Relaxed structures: GeSi3O8

One point defect at a time was put into GeSi3O8: O vacancy (site 3 of 3); Ge-on-Si antisite (site 1 of 2); Si-on-Ge antisite. The perfect cell has 48 atoms. Its lattice was held, and the atoms relaxed.

A neutral O vacancy (site 3 of 3) in GeSi3O8 (Cmmm), 48-atom cell, relaxed in PBE:
{"group": "Fmm2", "cell": {"a": 10.988, "b": 12.099, "c": 12.203}, "sites": [["Ge", "8b", 0.25, 0.25, 0.2498], ["Ge", "8d", 0.2495, 0, 0.4999], ["O", "4a", 0, 0, 0.1438], ["O", "4a", 0, 0, 0.6576], ["O", "4a", 0, 0, 0.847], ["O", "8b", 0.25, 0.25, 0.0918], ["O", "8b", 0.25, 0.25, 0.4075], ["O", "8c", 0, 0.2491, 0.9034], ["O", "8c", 0, 0.25, 0.096], ["O", "8d", 0.2477, 0, 0.3432], ["O", "8d", 0.2484, 0, 0.1581], ["O", "16e", 0.1163, 0.0978, 0.4987], ["O", "16e", 0.1176, 0.1522, 0.2506], ["O", "16e", 0.1194, 0.1504, 0.75], ["O", "16e", 0.1201, 0.0992, 0.9976], ["Si", "4a", 0, 0, 0.5168], ["Si", "4a", 0, 0, 0.9969], ["Si", "8c", 0, 0.2491, 0.7505], ["Si", "8d", 0.1139, 0, 0.2504], ["Si", "8d", 0.1268, 0, 0.7529], ["Si", "16e", 0.1227, 0.2486, 0.9994]]}

A neutral Ge-on-Si antisite (site 1 of 2) in GeSi3O8 (Cmmm), 48-atom cell, relaxed in PBE:
{"group": "Fmm2", "cell": {"a": 12.099, "b": 12.203, "c": 10.988}, "sites": [["Ge", "4a", 0, 0, 0.3732], ["Ge", "8c", 0, 0.2491, 0.0004], ["Ge", "8d", 0.2479, 0, 0.0006], ["O", "8c", 0, 0.0923, 0.9993], ["O", "8c", 0, 0.0948, 0.507], ["O", "8c", 0, 0.0966, 0.7508], ["O", "8c", 0, 0.0993, 0.2432], ["O", "8d", 0.1492, 0, 0.869], ["O", "8d", 0.1514, 0, 0.1314], ["O", "8d", 0.1514, 0, 0.631], ["O", "8d", 0.1566, 0, 0.3689], ["O", "16e", 0.0985, 0.2487, 0.369], ["O", "16e", 0.0992, 0.2496, 0.6308], ["O", "16e", 0.2492, 0.1577, 0.9999], ["O", "16e", 0.2493, 0.1537, 0.75], ["Si", "4a", 0, 0, 0.1249], ["Si", "4a", 0, 0, 0.6295], ["Si", "4a", 0, 0, 0.8729], ["Si", "8b", 0.25, 0.25, 0.1271], ["Si", "8b", 0.25, 0.25, 0.3728], ["Si", "8c", 0, 0.2494, 0.7493], ["Si", "8d", 0.2478, 0, 0.7496]]}

A neutral Si-on-Ge antisite in GeSi3O8 (Cmmm), 48-atom cell, relaxed in PBE:
{"group": "Fmmm", "cell": {"a": 10.988, "b": 12.099, "c": 12.203}, "sites": [["Ge", "4a", 0, 0, 0], ["Ge", "8c", 0, 0.25, 0.25], ["O", "8i", 0, 0, 0.1601], ["O", "8i", 0, 0, 0.3476], ["O", "16j", 0.25, 0.25, 0.0959], ["O", "16m", 0, 0.2487, 0.0925], ["O", "16n", 0.2499, 0, 0.3465], ["O", "16o", 0.1243, 0.096, 0.5], ["O", "16o", 0.1319, 0.0985, 0], ["O", "32p", 0.131, 0.1513, 0.2508], ["Si", "4b", 0, 0, 0.5], ["Si", "8f", 0.25, 0.25, 0.25], ["Si", "8g", 0.2475, 0, 0.5], ["Si", "16n", 0.1267, 0, 0.2521], ["Si", "16o", 0.1265, 0.2495, 0.5]]}
